Trigonal Nb3WTi2C6 from first principles

This crystal was built from Ta3WTi2C6 (P-3m1; itself made from TaC by substitution) by replacing Ta by Nb.

Our DFT code relaxed the cell in r2SCAN, with our DFT code's soft PAW datasets, plane waves to 500 eV, Gaussian smearing of 0.1 eV. A copy was also relaxed with the hybrid HSE06 (our DFT code) and PBEsol (our DFT code).

Computing times, on virtual CPUs of a shared AMD EPYC server
Method | k-points | One run
r2SCAN (our DFT code) | 11×11×2 | 28 s on 1 CPU
PBEsol (our DFT code) | 11×11×2 | 22 s on 1 CPU
MS1 (VASP) | 11×11×2 | not given
r2SCAN+SOC (our DFT code) | 11×11×2 | 72 s on 1 CPU
HSE06 (our DFT code) | 10×10×2 | 36 s on 4 CPUs
One run is the wall time to compute the 12-atom cell from scratch, at fixed geometry with those k-points, plus any analysis of its bands, orbitals and charges, which differs between methods.

The formation energy's elemental references include diamond-cubic C. HSE06 tends to make a metal's bands too wide and its moments too large, so a GGA is often nearer to measurement. The density of states is a broadened average over interpolated bands, and can be 20% or more from the value at the Fermi level itself.

{"space_group": "P-3m1 (No. 164)", "abc_angstrom": [3.122, 3.122, 15.267], "angles": [90, 90, 120], "sites": [["C", "2c", 0, 0, 0.2482], ["C", "2d", 0.3333, 0.6667, 0.4197], ["C", "2d", 0.6667, 0.3333, 0.0852], ["Ti", "2d", 0.3333, 0.6667, 0.166], ["Nb", "2d", 0.6667, 0.3333, 0.3322], ["Nb", "1a", 0, 0, 0], ["W", "1b", 0, 0, 0.5]]}

At 0 K, PBEsol finds no imaginary vibration at the zone centre, though the machine-learned potential PET-OMAD-S finds it unstable, with imaginary vibration in a supercell of 48 atoms (down to 131i cm⁻¹).

Property | r2SCAN | HSE06 | PBEsol
Formation energy (eV/atom) | −0.686 | −0.669 | −0.626
Volume per atom (Å³) | 10.74 | 10.54 | 10.52
Bulk modulus (GPa) | n/a | n/a | 312
Density of states within 0.4 eV of E_F (states/eV per atom) | 0.34 | 0.27 | 0.35
Shear modulus (GPa) | n/a | n/a | 211

It has no band gap in r2SCAN, and the states at the Fermi level are mainly Nb d, C p and Ti d. It has none in HSE06 either. The machine-learned potential PET-OMAD-S disagrees on the shear modulus, giving 144 GPa.